Relaxed structures: Ga5AlPAs5

In Ga5AlPAs5, one Ga atom in 10 (site 1 of 5) was replaced by Fe, Zn or Ge. All runs used one cell of 24 atoms, in which the atoms and the lattice relaxed.

Fe substituting for Ga (site 1 of 5) in Ga5AlPAs5 (Pm), 1 in 10, spin-polarized, relaxed in PBE (VASP):
24
Lattice="6.9469 -4.0093 -0.0054 -6.9469 -4.0093 0.0054 0.0076 -4.0093 -9.9024" pbc="T T T"
Ga 0.001 -8.019 -9.874
Fe 0.005 -4.009 -9.865
As -0.019 -4.009 -7.487
As -0.013 -8.019 -7.396
As -3.458 -6.017 -7.428
As 3.489 -6.011 -7.434
Ga 2.317 -8.019 -6.608
Ga 2.297 -4.009 -6.602
Ga -1.146 -5.998 -6.521
Ga 5.801 -6.03 -6.527
As 2.327 -8.019 -4.131
P -1.16 -6.012 -4.117
P 5.787 -6.016 -4.122
As 2.329 -4.009 -4.122
Al -2.25 -8.019 -3.341
Ga 1.112 -6.014 -3.313
Al -2.258 -4.009 -3.346
Ga 1.112 -2.005 -3.313
As -2.306 -4.009 -0.868
As 4.732 -4.009 -0.856
As 1.104 -6.09 -0.82
As 1.104 -1.928 -0.82
Ga -3.466 -6.02 -0.012
Ga 3.481 -6.008 -0.017

Zn substituting for Ga (site 1 of 5) in Ga5AlPAs5 (Pm), 1 in 10, relaxed in PBE (VASP):
24
Lattice="6.9631 -4.0221 -0.0015 -6.9631 -4.0221 0.0015 0.0021 -4.0221 -9.9171" pbc="T T T"
Ga 0.017 -8.044 -9.909
Zn -0.01 -4.022 -9.865
As -3.467 -6.036 -7.455
As 3.496 -6.03 -7.457
As -0.02 -8.044 -7.419
As -0.022 -4.022 -7.431
Ga 2.32 -8.044 -6.612
Ga 2.3 -4.022 -6.61
Ga -1.149 -6.017 -6.518
Ga 5.814 -6.05 -6.519
As 2.328 -8.044 -4.134
P -1.167 -6.037 -4.116
P 5.797 -6.029 -4.118
As 2.339 -4.022 -4.148
Al -2.269 -8.044 -3.336
Ga 1.117 -6.022 -3.311
Al -2.264 -4.022 -3.35
Ga 1.117 -2.022 -3.311
As -2.312 -4.022 -0.864
As 4.676 -4.022 -0.874
As 1.137 -6.057 -0.836
As 1.137 -1.987 -0.836
Ga 3.481 -6.011 -0.032
Ga 3.481 -2.034 -0.032

Ge substituting for Ga (site 1 of 5) in Ga5AlPAs5 (Pm), 1 in 10, relaxed in PBE (VASP):
24
Lattice="7.0286 -4.0575 -0.0002 -7.0286 -4.0575 0.0002 0.0003 -4.0575 -9.9097" pbc="T T T"
Ga -0.031 -8.115 -9.866
Ge 7.015 -8.115 -9.903
As -0.008 -8.115 -7.386
As -3.503 -6.082 -7.426
As 3.525 -6.091 -7.426
As -0.005 -4.058 -7.38
Ga -4.667 -8.115 -6.609
Ga 2.343 -8.115 -6.606
Ga -1.178 -6.096 -6.535
Ga 5.85 -6.076 -6.536
As 2.354 -8.115 -4.121
P -1.183 -6.084 -4.117
P 5.846 -6.088 -4.117
As 2.35 -4.058 -4.118
Al -2.285 -8.115 -3.378
Al -2.288 -4.058 -3.361
Ga 1.116 -6.091 -3.347
Ga 1.116 -2.024 -3.347
As -2.33 -4.058 -0.874
As 4.658 -4.058 -0.886
As 1.176 -6.058 -0.835
As 1.176 -2.057 -0.835
Ga -3.494 -6.068 0
Ga -3.494 -2.047 0
